Relaxed structures: La2Pt2Ge3

In La2Pt2Ge3, one Ge atom in 12 (3-fold site) was replaced by Si, Ga or As. All runs used one cell of 28 atoms, in which the atoms and the lattice relaxed.

La2Pt2Ge3 (P21/m), relaxed in r2SCAN:
{"group": "P2_1/m", "cell": {"a": 4.417, "b": 7.128, "c": 9.629, "beta": 103.26}, "sites": [["Ge", "2e", 0.2246, 0.25, 0.4495], ["Ge", "4f", 0.4383, 0.0675, 0.8763], ["La", "2e", 0.0559, 0.25, 0.1118], ["La", "2e", 0.1559, 0.75, 0.312], ["Pt", "4f", 0.3056, 0.5488, 0.6107]]}

La2Pt2Ge3 (P21/m), relaxed in PBEsol:
{"group": "P2_1/m", "cell": {"a": 4.356, "b": 7.086, "c": 9.529, "beta": 103.21}, "sites": [["Ge", "2e", 0.2239, 0.25, 0.4479], ["Ge", "4f", 0.438, 0.067, 0.8758], ["La", "2e", 0.0554, 0.25, 0.1108], ["La", "2e", 0.1556, 0.75, 0.3113], ["Pt", "4f", 0.3054, 0.5489, 0.6105]]}

La2Pt2Ge3 (P21/m), relaxed in HSE06:
{"group": "P2_1/m", "cell": {"a": 4.392, "b": 7.13, "c": 9.586, "beta": 103.24}, "sites": [["Ge", "2e", 0.2249, 0.75, 0.4501], ["Ge", "4f", 0.4376, 0.5678, 0.8759], ["La", "2e", 0.0551, 0.75, 0.1101], ["La", "2e", 0.1559, 0.25, 0.3114], ["Pt", "4f", 0.3046, 0.0488, 0.6091]]}

Si substituting for Ge (3-fold site) in La2Pt2Ge3 (P21/m), 1 in 12, relaxed in r2SCAN:
28
Lattice="-4.4236 0.0001 7.1142 -4.4232 -0.0011 -7.114 -2.2127 -9.3427 -0.0007" pbc="T T T"
La -6.63 -6.445 -5.331
Ge -4.431 -4.207 -5.33
La -4.418 -1.055 -5.333
Pt -6.637 -3.666 -3.905
Pt -4.424 -5.733 -3.202
Ge -6.636 -1.168 -3.087
Si -2.209 -1.147 -3.042
La -6.636 -8.314 -1.778
Ge -6.639 -5.157 -1.753
La -4.432 -2.923 -1.782
Ge -6.632 -1.151 -0.492
Ge -2.213 -1.153 -0.515
Pt -8.851 -5.718 -0.343
Pt -4.426 -5.725 -0.344
Pt -2.214 -3.664 0.323
Pt -6.632 -3.631 0.362
Ge -8.838 -8.198 0.491
Ge -4.436 -8.191 0.481
La -6.644 -6.412 1.807
Ge -4.416 -4.212 1.769
La -4.428 -1.052 1.784
Ge -8.849 -8.25 3.095
Ge -4.425 -8.194 3.072
Pt -6.625 -3.409 3.187
Pt -4.427 -5.703 3.908
La -6.637 -8.295 5.34
Ge -6.635 -5.12 5.268
La -4.414 -2.915 5.344

Si substituting for Ge (3-fold site) in La2Pt2Ge3 (P21/m), 1 in 12, relaxed in PBEsol:
28
Lattice="-4.361 0.0017 7.0739 -4.3611 -0.0022 -7.0739 -2.1811 -9.245 -0.0026" pbc="T T T"
La -6.537 -6.38 -5.304
Ge -4.364 -4.145 -5.305
La -4.357 -1.031 -5.302
Pt -6.543 -3.616 -3.881
Pt -4.362 -5.662 -3.196
Ge -6.543 -1.155 -3.066
Si -2.179 -1.153 -3.047
La -6.539 -8.236 -1.772
Ge -6.543 -5.115 -1.755
La -4.367 -2.881 -1.771
Ge -6.539 -1.147 -0.477
Ge -2.182 -1.143 -0.514
Pt -4.359 -5.657 -0.352
Pt -8.728 -5.651 -0.35
Pt -2.181 -3.608 0.335
Pt -6.54 -3.604 0.36
Ge -8.715 -8.102 0.48
Ge -4.37 -8.099 0.473
La -6.548 -6.359 1.788
Ge -4.357 -4.146 1.755
La -4.365 -1.028 1.774
Ge -8.723 -8.153 3.075
Ge -4.361 -8.098 3.06
Pt -6.536 -3.456 3.192
Pt -4.364 -5.633 3.875
La -6.545 -8.221 5.306
Ge -6.542 -5.088 5.268
La -4.354 -2.873 5.312

Si substituting for Ge (3-fold site) in La2Pt2Ge3 (P21/m), 1 in 12, relaxed in HSE06:
28
Lattice="-4.3975 0.0021 7.1188 -4.3975 -0.0024 -7.1188 -2.1991 -9.2986 -0.0029" pbc="T T T"
La -6.591 -6.417 -5.336
Ge -4.403 -4.19 -5.346
La -4.394 -1.033 -5.335
Pt -6.598 -3.649 -3.904
Pt -4.393 -5.675 -3.219
Ge -6.597 -1.159 -3.079
Si -2.195 -1.164 -3.063
La -6.594 -8.289 -1.783
Ge -6.598 -5.123 -1.767
La -4.404 -2.896 -1.782
Ge -6.592 -1.153 -0.483
Ge -2.2 -1.147 -0.523
Pt -8.796 -5.674 -0.354
Pt -4.399 -5.677 -0.356
Pt -2.2 -3.643 0.338
Pt -6.595 -3.64 0.364
Ge -8.789 -8.151 0.49
Ge -4.406 -8.145 0.478
La -6.604 -6.396 1.801
Ge -4.393 -4.191 1.763
La -4.401 -1.03 1.786
Ge -8.798 -8.204 3.09
Ge -4.398 -8.145 3.072
Pt -6.592 -3.484 3.218
Pt -4.403 -5.65 3.897
La -6.599 -8.275 5.339
Ge -6.595 -5.097 5.305
La -4.39 -2.888 5.346

Ga substituting for Ge (3-fold site) in La2Pt2Ge3 (P21/m), 1 in 12, relaxed in r2SCAN:
28
Lattice="-4.4107 -0.0011 7.152 -4.4096 0.0021 -7.1513 -2.204 -9.3645 0.0023" pbc="T T T"
La -6.61 -6.436 -5.362
Ge -4.406 -4.211 -5.351
La -4.428 -1.059 -5.377
Pt -6.609 -3.651 -3.913
Pt -4.398 -5.762 -3.234
Ga -2.205 -1.151 -3.073
Ge -6.616 -1.149 -3.083
La -6.625 -8.293 -1.779
Ge -6.616 -5.157 -1.785
La -4.419 -2.936 -1.778
Ge -6.615 -1.156 -0.477
Ge -2.208 -1.143 -0.516
Pt -8.823 -5.716 -0.358
Pt -4.408 -5.741 -0.362
Pt -6.615 -3.662 0.365
Pt -2.207 -3.646 0.36
Ge -8.815 -8.206 0.501
Ge -4.409 -8.213 0.494
La -6.618 -6.438 1.794
Ge -4.412 -4.218 1.77
La -4.392 -1.064 1.776
Ge -8.821 -8.248 3.084
Ge -4.408 -8.202 3.09
Pt -6.62 -3.582 3.244
Pt -4.418 -5.703 3.911
La -6.604 -8.289 5.372
Ge -6.615 -5.132 5.35
La -4.402 -2.926 5.379

Ga substituting for Ge (3-fold site) in La2Pt2Ge3 (P21/m), 1 in 12, relaxed in PBEsol:
28
Lattice="-4.3483 -0.0022 7.1118 -4.3477 0.0025 -7.1114 -2.1737 -9.2699 0.0031" pbc="T T T"
La -6.517 -6.376 -5.331
Ge -4.343 -4.152 -5.323
La -4.367 -1.036 -5.349
Pt -6.518 -3.609 -3.895
Pt -4.342 -5.691 -3.213
Ge -6.523 -1.143 -3.067
Ga -2.173 -1.146 -3.068
La -6.533 -8.219 -1.769
Ge -6.521 -5.12 -1.778
La -4.354 -2.896 -1.77
Ge -6.522 -1.151 -0.471
Ge -2.175 -1.137 -0.513
Pt -8.697 -5.66 -0.352
Pt -4.347 -5.669 -0.352
Pt -6.521 -3.624 0.357
Pt -2.176 -3.605 0.358
Ge -8.694 -8.121 0.495
Ge -4.347 -8.123 0.485
La -6.526 -6.382 1.783
Ge -4.351 -4.158 1.774
La -4.329 -1.042 1.763
Ge -8.697 -8.155 3.074
Ge -4.346 -8.118 3.073
Pt -6.525 -3.574 3.223
Pt -4.353 -5.657 3.897
La -6.511 -8.216 5.342
Ge -6.524 -5.1 5.329
La -4.343 -2.893 5.347

Ga substituting for Ge (3-fold site) in La2Pt2Ge3 (P21/m), 1 in 12, relaxed in HSE06:
28
Lattice="-4.3873 -0.0033 7.1579 -4.3861 0.0042 -7.1572 -2.1924 -9.3295 0.0051" pbc="T T T"
La -6.575 -6.413 -5.363
Ge -4.381 -4.199 -5.361
La -4.409 -1.038 -5.384
Pt -6.573 -3.647 -3.916
Pt -4.376 -5.712 -3.238
Ga -2.192 -1.156 -3.087
Ge -6.582 -1.145 -3.079
La -6.592 -8.28 -1.778
Ge -6.578 -5.135 -1.789
La -4.397 -2.914 -1.777
Ge -6.583 -1.155 -0.474
Ge -2.196 -1.14 -0.521
Pt -8.775 -5.687 -0.358
Pt -4.385 -5.695 -0.357
Pt -6.578 -3.667 0.364
Pt -2.198 -3.64 0.365
Ge -8.768 -8.173 0.509
Ge -4.383 -8.176 0.494
La -6.582 -6.423 1.795
Ge -4.39 -4.207 1.785
La -4.364 -1.046 1.776
Ge -8.775 -8.207 3.091
Ge -4.384 -8.17 3.088
Pt -6.586 -3.607 3.248
Pt -4.393 -5.678 3.92
La -6.567 -8.27 5.378
Ge -6.582 -5.108 5.364
La -4.377 -2.914 5.385

As substituting for Ge (3-fold site) in La2Pt2Ge3 (P21/m), 1 in 12, relaxed in r2SCAN:
28
Lattice="-4.418 0.0074 7.1132 -4.4192 -0.0071 -7.1139 -2.2089 -9.3978 -0.0096" pbc="T T T"
La -6.633 -6.47 -5.347
Ge -4.419 -4.229 -5.343
La -4.401 -1.05 -5.34
Pt -6.629 -3.651 -3.904
Pt -4.438 -5.72 -3.21
Ge -6.628 -1.171 -3.084
La -6.611 -8.341 -1.788
Ge -6.627 -5.152 -1.78
La -4.39 -2.922 -1.795
Ge -6.628 -1.165 -0.504
Pt -8.824 -5.733 -0.352
Pt -4.429 -5.731 -0.351
Ge -2.209 -1.18 -0.399
Pt -6.632 -3.63 0.342
Ge -8.842 -8.226 0.442
Pt -2.209 -3.657 0.351
Ge -4.414 -8.241 0.49
La -6.622 -6.473 1.761
Ge -4.419 -4.222 1.781
La -4.437 -1.048 1.771
Ge -8.835 -8.175 3.072
Ge -4.418 -8.224 3.098
Pt -6.625 -3.771 3.207
Pt -4.397 -5.744 3.904
As -6.63 -1.16 3.948
La -6.644 -8.353 5.323
La -4.447 -2.919 5.313
Ge -6.627 -5.2 5.363

As substituting for Ge (3-fold site) in La2Pt2Ge3 (P21/m), 1 in 12, relaxed in PBEsol:
28
Lattice="-4.3628 0.006 7.0662 -4.3635 -0.0059 -7.0666 -2.1815 -9.295 -0.0079" pbc="T T T"
La -6.549 -6.408 -5.307
Ge -4.365 -4.168 -5.309
La -4.343 -1.031 -5.299
Pt -6.546 -3.618 -3.883
Pt -4.374 -5.652 -3.187
Ge -6.544 -1.164 -3.072
La -6.531 -8.264 -1.774
Ge -6.545 -5.116 -1.766
La -4.342 -2.884 -1.781
Ge -6.546 -1.155 -0.494
Ge -2.181 -1.171 -0.403
Pt -8.717 -5.674 -0.35
Pt -4.37 -5.67 -0.348
Pt -6.547 -3.598 0.34
Pt -2.181 -3.628 0.342
Ge -8.729 -8.135 0.445
Ge -4.36 -8.142 0.479
La -6.54 -6.406 1.755
Ge -4.361 -4.162 1.765
La -4.384 -1.028 1.766
Ge -8.725 -8.088 3.06
Ge -4.364 -8.132 3.077
Pt -6.543 -3.693 3.182
Pt -4.352 -5.674 3.878
As -6.546 -1.156 3.946
La -6.559 -8.273 5.29
Ge -6.544 -5.153 5.313
La -4.385 -2.882 5.281

As substituting for Ge (3-fold site) in La2Pt2Ge3 (P21/m), 1 in 12, relaxed in HSE06:
28
Lattice="-4.3984 0.0076 7.111 -4.3987 -0.0076 -7.1112 -2.1993 -9.3487 -0.01" pbc="T T T"
La -6.602 -6.445 -5.342
Ge -4.397 -4.214 -5.337
La -4.377 -1.03 -5.335
Pt -6.597 -3.649 -3.91
Pt -4.413 -5.676 -3.205
Ge -6.596 -1.172 -3.083
La -6.585 -8.317 -1.788
Ge -6.6 -5.123 -1.781
La -4.374 -2.902 -1.796
Ge -6.599 -1.165 -0.504
Ge -2.2 -1.182 -0.405
Pt -8.793 -5.687 -0.347
Pt -4.409 -5.683 -0.348
Pt -2.195 -3.662 0.342
Pt -6.597 -3.629 0.337
Ge -8.801 -8.182 0.446
Ge -4.394 -8.19 0.486
La -6.593 -6.443 1.762
Ge -4.395 -4.206 1.78
La -4.421 -1.026 1.774
Ge -4.4 -8.179 3.088
Ge -8.796 -8.134 3.069
Pt -6.591 -3.74 3.197
Pt -4.389 -5.698 3.906
As -6.599 -1.153 3.982
La -6.612 -8.327 5.321
Ge -6.6 -5.163 5.349
La -4.423 -2.9 5.311
